Crystal record: Ba4MoWCr2O12 (I4/mmm)

This crystal was built from Sr2MoVO6 (P4/mmm) by replacing V by Cr, then replacing 50% of the Mo by W in an ordered pattern, then replacing Sr by Ba.

LDA: plane-wave DFT (VASP), gave the structure
MACE-MPA-0: machine-learned potential, relaxed for itself

Computing times, on virtual CPUs of a shared server
Method | k-points | One run
LDA (VASP) | 6×6×6 | 3.1 min on 16 CPUs
MACE-MPA-0 | n/a | under 1 s on 1 CPU
One run is the wall time to compute the 20-atom cell from scratch, at fixed geometry with those k-points, plus any analysis of its bands, orbitals and charges, which differs between methods.

The density of states is a broadened average over interpolated bands, and can be 20% or more from the value at the Fermi level itself. LDA often misses the gap of magnetic compounds like this one. Bulk Ba4MoWCr2O12 was computed with parallel spins. At its relaxed geometry under LDA, one antiparallel start ends about 120 meV per magnetic atom lower, so the moment, gap and stability given are not the ground state's.

The crystal is tetragonal, I4/mmm (No. 139), with a = 5.589 Å, c = 15.566 Å. Its sites are O 4e (0, 0, 0.1246), 4e (0, 0, 0.3747), 8f (1/4, 1/4, 1/4), 8h (0.248, 0.248, 0); Cr 4e (0, 0, 0.2516); Ba 8g (0, 1/2, 0.1336); W 2a (0, 0, 0); Mo 2b (0, 0, 1/2).

Property | LDA | MACE-MPA-0
Formation energy (eV/atom) | −2.861 | n/a
Spin moment per atom (μB) | 0.21 | n/a
Volume per atom (Å³) | 12.16 | 13.75
Bulk modulus (GPa) | n/a | 135
Density of states within 0.4 eV of E_F (states/eV per atom) | 0.35 | n/a

It has no band gap in LDA, and the states at the Fermi level are mainly Cr d and Mo d.

At 0 K, MACE-MPA-0 finds no imaginary vibration in a supercell of 80 atoms.